Triclinic SrAg2SiO3Se from first principles

This crystal was derived from SrAg2SiS3Se (P1) by replacing S by O.

r2SCAN: meta-GGA DFT (VASP), gave the structure
G0W0@r2SCAN: many-body GW (VASP), at the r2SCAN geometry
PBEsol: plane-wave DFT (GPAW), relaxed for itself

Computing times, on virtual CPUs of a shared Intel Xeon server
Method | k-points | One run
r2SCAN (VASP) | 5×5×5 | not given
PBEsol (GPAW) | 5×5×5 | 2.7 min on 4 CPUs
TASK (VASP) | 5×5×5 | not given
TPSS (VASP) | 5×5×5 | not given
HSE06 (VASP) | 3×3×3 | not given
HSE12 (VASP) | 3×3×3 | not given
G0W0@r2SCAN (VASP) | 3×2×3 | not given
evGW@r2SCAN (VASP) | 3×2×3 | not given
One run is the wall time to compute the 8-atom cell from scratch, at fixed geometry with those k-points, plus any analysis of its bands, orbitals and charges, which differs between methods. Semilocal runs correct the energies, forces and stresses of HSE06 (VASP) and HSE12 (VASP) for a coarse k-mesh, and a single run's time leaves them out.

The cell's proportions changed by 51% as it relaxed. The G0W0@r2SCAN gap is rough, as its basis and k-mesh aren't fully converged.

{"space_group": "P1 (No. 1)", "abc_angstrom": [4.942, 4.959, 6.354], "angles": [108.21, 106.97, 97.26], "sites": [["Si", "1a", 0.3442, 0.8611, 0.5551], ["O", "1a", 0.6584, 0.8145, 0.5518], ["O", "1a", 0.2295, 0.7512, 0.7323], ["O", "1a", 0.3023, 0.1754, 0.5529], ["Se", "1a", 0.0378, 0.5403, 0.1447], ["Sr", "1a", 0.8107, 0.3211, 0.5121], ["Ag", "1a", 0.9924, 0.9877, 0.978], ["Ag", "1a", 0.5081, 0.5614, 0.9769]]}

Property | Method and value
Band gap (eV) | r2SCAN gives 1.42, G0W0@r2SCAN gives 2.26, PBEsol gives 1.00
Formation energy (eV/atom) | r2SCAN gives −1.794, PBEsol gives −1.592
Volume per atom (Å³) | r2SCAN gives 17.17, PBEsol gives 16.78
Harmonic-mean electron mass (m_e) | r2SCAN gives 0.267, PBEsol gives 0.236

In r2SCAN the gap is direct; the valence edge is mainly Ag d and Se p. evGW@r2SCAN tends to overestimate gaps. The self-consistent evGW@r2SCAN in the program VASP gives a band gap of 2.58 eV.

At 0 K, the machine-learned potential MACE-MPA-0+D3(BJ) finds no imaginary vibration in a supercell of 64 atoms. The hybrid HSE06 in the program VASP relaxes the crystal into a higher symmetry, or very nearly so.